Mo7Rh3 (P3m1)

This crystal was modelled from Ru7Rh3 (P3m1; itself made from Ru by substitution) by replacing Ru by Mo.

Method
VASP relaxed the cell in PBEsol, with PBE PAW potentials (Mo_sv, Rh_pv), a 450 eV cutoff, Gaussian smearing of 0.1 eV. A copy was also relaxed with the machine-learned potential PET-OMat-S.

Computing times, on virtual CPUs of a shared server
Method | k-points | One run
PBEsol (VASP) | 13×13×2 | 2.7 min on 4 CPUs
PET-OMat-S | n/a | under 1 s on 1 CPU
One run is the wall time to compute the 10-atom cell from scratch, at fixed geometry with those k-points, plus any analysis of its bands, orbitals and charges, which differs between methods.

A machine-learned potential finds that this structure, once disturbed, distorts and gains at least 153 meV per atom. The density of states is a broadened average over interpolated bands, and can be 20% or more from the value at the Fermi level itself.

Properties
Method | Formation energy (eV/atom) | Volume per atom (Å³) | Density of states at E_F (states/eV per atom)
PBEsol | 0.138 | 14.91 | 1.06
PET-OMat-S | 0.135 | 15.38 | n/a

It has no band gap in PBEsol, and the states at the Fermi level are mainly Mo d and Rh d.

Stability
At 0 K, PET-OMat-S finds it unstable, with imaginary vibration at the zone centre (down to 68i cm⁻¹). In PBEsol it is unstable against its elements.

Structure
Trigonal, P3m1 (No. 156), with a = 2.737 Å, c = 22.985 Å
Mo 1c (2/3, 1/3, 0.1499), 1b (1/3, 2/3, 0.2559), 1c (2/3, 1/3, 0.5379), 1b (1/3, 2/3, 0.6441), 1c (2/3, 1/3, 0.7494), 1b (1/3, 2/3, 0.8545), 1c (2/3, 1/3, 0.9592)
Rh 1b (1/3, 2/3, 0.0550), 1c (2/3, 1/3, 0.3479), 1b (1/3, 2/3, 0.4461)